Computed properties of MgZn2Se3 (Imm2)

MgZn2Se3 was built from MgZn2O3 (Imm2; itself made from ZnO by substitution) by replacing O by Se.

How was it computed?
We optimised the atoms and lattice with plane-wave LDA in VASP, keeping the symmetry. We then ran the hybrid HSE06@PBE (GPAW) and mBJ (VASP) on the result. For comparison we relaxed it with the machine-learned potential SevenNet-l3i5.

Computing times, on virtual CPUs of a shared server
Method | k-points | One run
LDA (VASP) | 6×6×6 | not given
mBJ (VASP) | 6×6×6 | not given
HSE06@PBE (GPAW) | 4×4×4 | 7.6 min on 4 CPUs
SevenNet-l3i5 | n/a | under 1 s on 1 CPU
One run is the wall time to compute the 6-atom cell from scratch, at fixed geometry with those k-points, plus any analysis of its bands, orbitals and charges, which differs between methods.

Where are the atoms?
{"space_group": "Imm2 (No. 44)", "abc_angstrom": [4.006, 12.055, 5.697], "angles": [90, 90, 90], "sites": [["Se", "4d", 0, 0.1723, 0.7407], ["Se", "2b", 0.5, 0, 0.2696], ["Mg", "2a", 0, 0, 0.9999], ["Zn", "4d", 0, 0.3313, 0.9995]]}

Mg has 4 Se at 2.52 to 2.55 Å; Zn has 4 Se at 2.42 to 2.43 Å.

What does the calculation predict?
Property | Method and value
Band gap (eV) | LDA gives 1.63, HSE06@PBE gives 2.85, mBJ gives 3.29
Formation energy (eV/atom) | LDA gives −0.843, SevenNet-l3i5 gives −0.885
Volume per atom (Å³) | LDA gives 22.92, SevenNet-l3i5 gives 24.77
Mean static permittivity | LDA gives 9.0
Bulk modulus (GPa) | LDA gives 64, SevenNet-l3i5 gives 51
Harmonic-mean electron mass (m_e) | LDA gives 0.123, mBJ gives 0.220
Harmonic-mean hole mass (m_e) | LDA gives 0.29, mBJ gives 0.49
Long-wavelength refractive index | LDA gives 2.53

In LDA the gap is direct; the valence edge is mainly Se p; the conduction edge is mainly Se s and Zn s.

What is known of its stability?
At 0 K, LDA finds no imaginary vibration at the zone centre.